Relaxed structures: W

Biaxial strain was applied to pure W in the (001) plane. Positive strain is tensile. The atoms and the rest of the lattice relaxed, so that the only stress is the imposed one.

W (Pm-3n), relaxed in r2SCAN+rVV10 (VASP):
{"group": "Pm-3n", "cell": {"a": 5.026}, "sites": [["W", "2a", 0, 0, 0], ["W", "6c", 0, 0.5, 0.25]]}

W (Pm-3n), -1.5% biaxial strain in the (001) plane, relaxed in r2SCAN (our DFT code):
{"group": "P4_2/mmc", "cell": {"a": 4.977, "c": 5.091}, "sites": [["W", "2c", 0, 0.5, 0], ["W", "2e", 0, 0, 0.25], ["W", "4k", 0.2499, 0.5, 0.5]]}

W (Pm-3n), -1.5% biaxial strain in the (001) plane, relaxed in PBEsol (our DFT code):
{"group": "P4_2/mmc", "cell": {"a": 4.957, "c": 5.071}, "sites": [["W", "2c", 0, 0.5, 0], ["W", "2e", 0, 0, 0.25], ["W", "4k", 0.2499, 0.5, 0.5]]}

W (Pm-3n), -1.5% biaxial strain in the (001) plane, relaxed in AM05 (VASP):
{"group": "P4_2/mmc", "cell": {"a": 4.928, "c": 5.044}, "sites": [["W", "2c", 0, 0.5, 0], ["W", "2e", 0, 0, 0.25], ["W", "4k", 0.2499, 0.5, 0.5]]}

W (Pm-3n), -1.5% biaxial strain in the (001) plane, relaxed in mBEEF (VASP):
{"group": "P4_2/mmc", "cell": {"a": 4.928, "c": 5.042}, "sites": [["W", "2c", 0, 0.5, 0], ["W", "2e", 0, 0, 0.25], ["W", "4k", 0.2499, 0.5, 0.5]]}

W (Pm-3n), -1.5% biaxial strain in the (001) plane, relaxed in HSE06 (our DFT code):
{"group": "P4_2/mmc", "cell": {"a": 4.968, "c": 5.082}, "sites": [["W", "2c", 0, 0.5, 0], ["W", "2e", 0, 0, 0.25], ["W", "4k", 0.25, 0.5, 0.5]]}

W (Pm-3n), -0.75% biaxial strain in the (001) plane, relaxed in r2SCAN (our DFT code):
{"group": "P4_2/mmc", "cell": {"a": 5.015, "c": 5.071}, "sites": [["W", "2c", 0, 0.5, 0], ["W", "2e", 0, 0, 0.25], ["W", "4k", 0.25, 0.5, 0.5]]}

W (Pm-3n), -0.75% biaxial strain in the (001) plane, relaxed in PBEsol (our DFT code):
{"group": "P4_2/mmc", "cell": {"a": 4.994, "c": 5.051}, "sites": [["W", "2c", 0, 0.5, 0], ["W", "2e", 0, 0, 0.25], ["W", "4k", 0.2499, 0.5, 0.5]]}

W (Pm-3n), -0.75% biaxial strain in the (001) plane, relaxed in AM05 (VASP):
{"group": "P4_2/mmc", "cell": {"a": 4.966, "c": 5.023}, "sites": [["W", "2c", 0, 0.5, 0], ["W", "2e", 0, 0, 0.25], ["W", "4k", 0.25, 0.5, 0.5]]}

W (Pm-3n), -0.75% biaxial strain in the (001) plane, relaxed in mBEEF (VASP):
{"group": "P4_2/mmc", "cell": {"a": 4.966, "c": 5.022}, "sites": [["W", "2c", 0, 0.5, 0], ["W", "2e", 0, 0, 0.25], ["W", "4k", 0.25, 0.5, 0.5]]}

W (Pm-3n), -0.75% biaxial strain in the (001) plane, relaxed in HSE06 (our DFT code):
{"group": "P4_2/mmc", "cell": {"a": 5.006, "c": 5.063}, "sites": [["W", "2c", 0, 0.5, 0], ["W", "2e", 0, 0, 0.25], ["W", "4k", 0.25, 0.5, 0.5]]}

W (Pm-3n), +0.75% biaxial strain in the (001) plane, relaxed in r2SCAN (our DFT code):
{"group": "P4_2/mmc", "cell": {"a": 5.091, "c": 5.035}, "sites": [["W", "2c", 0, 0.5, 0], ["W", "2e", 0, 0, 0.25], ["W", "4k", 0.25, 0.5, 0.5]]}

W (Pm-3n), +0.75% biaxial strain in the (001) plane, relaxed in PBEsol (our DFT code):
{"group": "P4_2/mmc", "cell": {"a": 5.07, "c": 5.014}, "sites": [["W", "2c", 0, 0.5, 0], ["W", "2e", 0, 0, 0.25], ["W", "4k", 0.25, 0.5, 0.5]]}

W (Pm-3n), +0.75% biaxial strain in the (001) plane, relaxed in AM05 (VASP):
{"group": "P4_2/mmc", "cell": {"a": 5.041, "c": 4.984}, "sites": [["W", "2c", 0, 0.5, 0], ["W", "2e", 0, 0, 0.25], ["W", "4k", 0.25, 0.5, 0.5]]}

W (Pm-3n), +0.75% biaxial strain in the (001) plane, relaxed in mBEEF (VASP):
{"group": "P4_2/mmc", "cell": {"a": 5.041, "c": 4.985}, "sites": [["W", "2c", 0, 0.5, 0], ["W", "2e", 0, 0, 0.25], ["W", "4k", 0.25, 0.5, 0.5]]}

W (Pm-3n), +0.75% biaxial strain in the (001) plane, relaxed in HSE06 (our DFT code):
{"group": "P4_2/mmc", "cell": {"a": 5.082, "c": 5.025}, "sites": [["W", "2c", 0, 0.5, 0], ["W", "2e", 0, 0, 0.25], ["W", "4k", 0.25, 0.5, 0.5]]}

W (Pm-3n), +1.5% biaxial strain in the (001) plane, relaxed in r2SCAN (our DFT code):
{"group": "P4_2/mmc", "cell": {"a": 5.129, "c": 5.018}, "sites": [["W", "2c", 0, 0.5, 0], ["W", "2e", 0, 0, 0.25], ["W", "4k", 0.25, 0.5, 0.5]]}

W (Pm-3n), +1.5% biaxial strain in the (001) plane, relaxed in PBEsol (our DFT code):
{"group": "P4_2/mmc", "cell": {"a": 5.108, "c": 4.996}, "sites": [["W", "2c", 0, 0.5, 0], ["W", "2e", 0, 0, 0.25], ["W", "4k", 0.2501, 0.5, 0.5]]}

W (Pm-3n), +1.5% biaxial strain in the (001) plane, relaxed in AM05 (VASP):
{"group": "P4_2/mmc", "cell": {"a": 5.078, "c": 4.965}, "sites": [["W", "2c", 0, 0.5, 0], ["W", "2e", 0, 0, 0.25], ["W", "4k", 0.2501, 0.5, 0.5]]}

W (Pm-3n), +1.5% biaxial strain in the (001) plane, relaxed in mBEEF (VASP):
{"group": "P4_2/mmc", "cell": {"a": 5.079, "c": 4.967}, "sites": [["W", "2c", 0, 0.5, 0], ["W", "2e", 0, 0, 0.25], ["W", "4k", 0.25, 0.5, 0.5]]}

W (Pm-3n), +1.5% biaxial strain in the (001) plane, relaxed in r2SCAN+rVV10 (VASP):
{"group": "P4_2/mmc", "cell": {"a": 5.101, "c": 4.988}, "sites": [["W", "2c", 0, 0.5, 0], ["W", "2e", 0, 0, 0.25], ["W", "4k", 0.2501, 0.5, 0.5]]}

W (Pm-3n), +1.5% biaxial strain in the (001) plane, relaxed in HSE06 (our DFT code):
{"group": "P4_2/mmc", "cell": {"a": 5.12, "c": 5.007}, "sites": [["W", "2c", 0, 0.5, 0], ["W", "2e", 0, 0, 0.25], ["W", "4k", 0.25, 0.5, 0.5]]}

W (Pm-3n), +1.5% biaxial strain in the (001) plane, other dimensions held, relaxed in r2SCAN (our DFT code):
{"group": "P4_2/mmc", "cell": {"a": 5.129, "c": 5.053}, "sites": [["W", "2c", 0, 0.5, 0], ["W", "2e", 0, 0, 0.25], ["W", "4k", 0.25, 0.5, 0.5]]}

W (Pm-3n), +1.5% biaxial strain in the (001) plane, other dimensions held, relaxed in PBEsol (our DFT code):
{"group": "P4_2/mmc", "cell": {"a": 5.108, "c": 5.032}, "sites": [["W", "2c", 0, 0.5, 0], ["W", "2e", 0, 0, 0.25], ["W", "4k", 0.25, 0.5, 0.5]]}

W (Pm-3n), +1.5% biaxial strain in the (001) plane, other dimensions held, relaxed in AM05 (VASP):
{"group": "P4_2/mmc", "cell": {"a": 5.078, "c": 5.003}, "sites": [["W", "2c", 0, 0.5, 0], ["W", "2e", 0, 0, 0.25], ["W", "4k", 0.25, 0.5, 0.5]]}

W (Pm-3n), +1.5% biaxial strain in the (001) plane, other dimensions held, relaxed in mBEEF (VASP):
{"group": "P4_2/mmc", "cell": {"a": 5.079, "c": 5.003}, "sites": [["W", "2c", 0, 0.5, 0], ["W", "2e", 0, 0, 0.25], ["W", "4k", 0.25, 0.5, 0.5]]}

W (Pm-3n), +1.5% biaxial strain in the (001) plane, other dimensions held, relaxed in HSE06 (our DFT code):
{"group": "P4_2/mmc", "cell": {"a": 5.12, "c": 5.044}, "sites": [["W", "2c", 0, 0.5, 0], ["W", "2e", 0, 0, 0.25], ["W", "4k", 0.25, 0.5, 0.5]]}
